Relaxed structures: Hg2Mg4Se3Te3

One point defect at a time was put into Hg2Mg4Se3Te3: Te-on-Se antisite (site 1 of 3); Mg-on-Hg antisite (next to 4 Te). The perfect cell has 48 atoms. Its lattice was held, and the atoms relaxed.

A neutral Te-on-Se antisite (site 1 of 3) in Hg2Mg4Se3Te3 (P3m1), 48-atom cell, relaxed in PBEsol:
{"group": "P3m1", "cell": {"a": 8.854, "c": 21.354}, "sites": [["Hg", "1b", "1/3", "2/3", 0.1658], ["Hg", "1b", "1/3", "2/3", 0.5006], ["Hg", "3d", 0.3374, 0.1687, 0.1612], ["Hg", "3d", 0.3409, 0.1705, 0.5034], ["Mg", "1a", 0, 0, 0.3287], ["Mg", "1a", 0, 0, 0.6797], ["Mg", "1a", 0, 0, 0.9811], ["Mg", "1b", "1/3", "2/3", 0.8313], ["Mg", "3d", 0.0002, 0.5001, 0.979], ["Mg", "3d", 0.0017, 0.5009, 0.6813], ["Mg", "3d", 0.3325, 0.1663, 0.8311], ["Mg", "3d", 0.5004, 0.0007, 0.3426], ["Se", "1a", 0, 0, 0.8003], ["Se", "1b", "1/3", "2/3", 0.9512], ["Se", "3d", 0.0002, 0.5001, 0.8017], ["Se", "3d", 0.3327, 0.1664, 0.9514], ["Se", "3d", 0.5002, 0.0003, 0.4634], ["Te", "1a", 0, 0, 0.1128], ["Te", "1a", 0, 0, 0.459], ["Te", "1b", "1/3", "2/3", 0.2959], ["Te", "1b", "1/3", "2/3", 0.6335], ["Te", "3d", 0.0036, 0.5018, 0.1109], ["Te", "3d", 0.3353, 0.1677, 0.6353], ["Te", "3d", 0.3402, 0.1701, 0.2919]]}

A neutral Mg-on-Hg antisite (next to 4 Te) in Hg2Mg4Se3Te3 (P3m1), 48-atom cell, relaxed in PBEsol:
{"group": "P3m1", "cell": {"a": 8.854, "c": 21.354}, "sites": [["Hg", "1a", 0, 0, 0.5007], ["Hg", "3d", 0.002, 0.501, 0.1631], ["Hg", "3d", 0.5002, 0.0004, 0.5003], ["Mg", "1a", 0, 0, 0.1649], ["Mg", "1a", 0, 0, 0.8306], ["Mg", "1c", "2/3", "1/3", 0.3409], ["Mg", "1c", "2/3", "1/3", 0.6796], ["Mg", "1c", "2/3", "1/3", 0.9806], ["Mg", "3d", 0.0001, 0.5001, 0.831], ["Mg", "3d", 0.1665, 0.3329, 0.3418], ["Mg", "3d", 0.1667, 0.3334, 0.9809], ["Mg", "3d", 0.1668, 0.3337, 0.6794], ["Se", "1a", 0, 0, 0.951], ["Se", "1c", "2/3", "1/3", 0.4619], ["Se", "1c", "2/3", "1/3", 0.8002], ["Se", "3d", 0.0001, 0.5001, 0.9514], ["Se", "3d", 0.1666, 0.3332, 0.4626], ["Se", "3d", 0.1668, 0.3335, 0.8], ["Te", "1a", 0, 0, 0.2942], ["Te", "1a", 0, 0, 0.6331], ["Te", "1c", "2/3", "1/3", 0.1126], ["Te", "3d", 0.0007, 0.5004, 0.2942], ["Te", "3d", 0.164, 0.328, 0.1126], ["Te", "3d", 0.5001, 0.0003, 0.6327]]}
